Computed properties of Ba2SrZrSn2O9 (P3m1)

This crystal was modelled from Ba2SrTi3O9 (P-3m1; itself made from BaTiO3 by substitution) by replacing Ti by Zr, then replacing 66.7% of the Zr by Sn in an ordered pattern.

Method
The geometry is from PBE (VASP, 520 eV cutoff) under symmetry constraints. Single-point runs followed with the hybrid PBE0@PBE (GPAW). Values from the machine-learned potential MACE-MPA-0 follow a separate relaxation.

Computing times, on virtual CPUs of a shared server
Method | k-points | One run
PBE (VASP) | 5×5×4 | not given
PBE0@PBE (GPAW) | 3×3×2 | 4.4 min on 4 CPUs
MACE-MPA-0 | n/a | 1 s on 1 CPU
One run is the wall time to compute the 15-atom cell from scratch, at fixed geometry with those k-points, plus any analysis of its bands, orbitals and charges, which differs between methods.

Structure
The crystal is trigonal (P3m1). Its primitive cell in extended XYZ format, in Å:
15
Lattice="5.9105 0 0 -2.9553 5.1187 0 0 0 7.2394" pbc="T T T"
O 1.502 4.279 2.371
O 0 5.112 0.003
O -1.502 4.279 2.371
O 1.467 0.847 4.834
O 0 1.679 2.371
O 4.444 0.847 4.834
O -1.472 2.562 0.003
O 2.955 3.425 4.834
O 1.472 2.562 0.003
Sn 0 3.412 1.199
Sn 0 0 3.632
Zr 2.955 1.706 6.041
Sr 0 0 0.089
Ba 2.955 1.706 2.404
Ba 0 3.412 4.826

Properties
Method | Band gap (eV) | Formation energy (eV/atom) | Volume per atom (Å³) | Bulk modulus (GPa)
PBE | 2.48 | −2.563 | 14.60 | n/a
PBE0@PBE | 4.89 | n/a | n/a | n/a
MACE-MPA-0 | n/a | −2.691 | 14.65 | 137

In PBE the gap is indirect; the valence edge is mainly O p. mBJ in the program VASP has no result, as it failed a test of convergence.

Stability
At 0 K, MACE-MPA-0 finds it unstable, with imaginary vibration at the zone centre (down to 70i cm⁻¹). Its PBE energy of mixing from Ba2SrZr3O9 and Ba2SrSn3O9 in the P-3m1 structure is −21 meV/atom.